Relaxed structures: Ni6InGa

One point defect at a time was put into Ni6InGa: In-on-Ni antisite (next to 4 In and 8 Ni); Ga-on-In antisite. The perfect cell has 32 atoms. Its lattice was held, and the atoms relaxed.

Ni6InGa (P4/mmm), spin-polarized, relaxed in r2SCAN:
{"group": "P4/mmm", "cell": {"a": 3.635, "c": 7.181}, "sites": [["Ga", "1d", 0.5, 0.5, 0.5], ["In", "1c", 0.5, 0.5, 0], ["Ni", "1a", 0, 0, 0], ["Ni", "1b", 0, 0, 0.5], ["Ni", "4i", 0, 0.5, 0.2654]]}

Ni6InGa (P4/mmm), spin-polarized, relaxed in r2SCAN+rVV10:
{"group": "P4/mmm", "cell": {"a": 3.622, "c": 7.154}, "sites": [["Ga", "1d", 0.5, 0.5, 0.5], ["In", "1c", 0.5, 0.5, 0], ["Ni", "1a", 0, 0, 0], ["Ni", "1b", 0, 0, 0.5], ["Ni", "4i", 0, 0.5, 0.2651]]}

A neutral In-on-Ni antisite (next to 4 In and 8 Ni) in Ni6InGa (P4/mmm), 32-atom cell, spin-polarized, relaxed in r2SCAN:
{"group": "I4/mmm", "cell": {"a": 7.271, "c": 14.362}, "sites": [["Ga", "8f", 0.25, 0.25, 0.25], ["In", "2a", 0, 0, 0], ["In", "8h", 0.2363, 0.2363, 0.5], ["Ni", "2b", 0, 0, 0.5], ["Ni", "4c", 0, 0.5, 0], ["Ni", "4d", 0, 0.5, 0.25], ["Ni", "4e", 0, 0, 0.2471], ["Ni", "16n", 0, 0.249, 0.3643], ["Ni", "16n", 0, 0.2556, 0.1324]]}

A neutral In-on-Ni antisite (next to 4 In and 8 Ni) in Ni6InGa (P4/mmm), 32-atom cell, spin-polarized, relaxed in PBEsol:
{"group": "I4/mmm", "cell": {"a": 7.245, "c": 14.315}, "sites": [["Ga", "8f", 0.25, 0.25, 0.25], ["In", "2a", 0, 0, 0], ["In", "8h", 0.2367, 0.2367, 0.5], ["Ni", "2b", 0, 0, 0.5], ["Ni", "4c", 0, 0.5, 0], ["Ni", "4d", 0, 0.5, 0.25], ["Ni", "4e", 0, 0, 0.2465], ["Ni", "16n", 0, 0.2484, 0.3648], ["Ni", "16n", 0, 0.2562, 0.1319]]}

A neutral In-on-Ni antisite (next to 4 In and 8 Ni) in Ni6InGa (P4/mmm), 32-atom cell, spin-polarized, relaxed in r2SCAN+rVV10:
{"group": "I4/mmm", "cell": {"a": 7.244, "c": 14.308}, "sites": [["Ga", "8f", 0.25, 0.25, 0.25], ["In", "2a", 0, 0, 0], ["In", "8h", 0.2365, 0.2365, 0.5], ["Ni", "2b", 0, 0, 0.5], ["Ni", "4c", 0, 0.5, 0], ["Ni", "4d", 0, 0.5, 0.25], ["Ni", "4e", 0, 0, 0.2471], ["Ni", "16n", 0, 0.249, 0.3645], ["Ni", "16n", 0, 0.2556, 0.1323]]}

A neutral Ga-on-In antisite in Ni6InGa (P4/mmm), 32-atom cell, spin-polarized, relaxed in r2SCAN:
{"group": "I4/mmm", "cell": {"a": 7.271, "c": 14.362}, "sites": [["Ga", "2b", 0, 0, 0.5], ["Ga", "4d", 0, 0.5, 0.25], ["Ga", "4e", 0, 0, 0.2481], ["In", "2a", 0, 0, 0], ["In", "4c", 0, 0.5, 0], ["Ni", "8f", 0.25, 0.25, 0.25], ["Ni", "8h", 0.2418, 0.2418, 0.5], ["Ni", "16n", 0, 0.2439, 0.3699], ["Ni", "16n", 0, 0.2516, 0.1318]]}

A neutral Ga-on-In antisite in Ni6InGa (P4/mmm), 32-atom cell, spin-polarized, relaxed in PBEsol:
{"group": "I4/mmm", "cell": {"a": 7.245, "c": 14.315}, "sites": [["Ga", "2a", 0, 0, 0], ["Ga", "4d", 0, 0.5, 0.25], ["Ga", "4e", 0, 0, 0.2517], ["In", "2b", 0, 0, 0.5], ["In", "4c", 0, 0.5, 0], ["Ni", "8f", 0.25, 0.25, 0.25], ["Ni", "8h", 0.242, 0.242, 0], ["Ni", "16n", 0, 0.2441, 0.1301], ["Ni", "16n", 0, 0.2515, 0.3684]]}

A neutral Ga-on-In antisite in Ni6InGa (P4/mmm), 32-atom cell, spin-polarized, relaxed in r2SCAN+rVV10:
{"group": "I4/mmm", "cell": {"a": 7.244, "c": 14.308}, "sites": [["Ga", "2b", 0, 0, 0.5], ["Ga", "4d", 0, 0.5, 0.25], ["Ga", "4e", 0, 0, 0.2482], ["In", "2a", 0, 0, 0], ["In", "4c", 0, 0.5, 0], ["Ni", "8f", 0.25, 0.25, 0.25], ["Ni", "8h", 0.242, 0.242, 0.5], ["Ni", "16n", 0, 0.244, 0.37], ["Ni", "16n", 0, 0.2516, 0.1317]]}
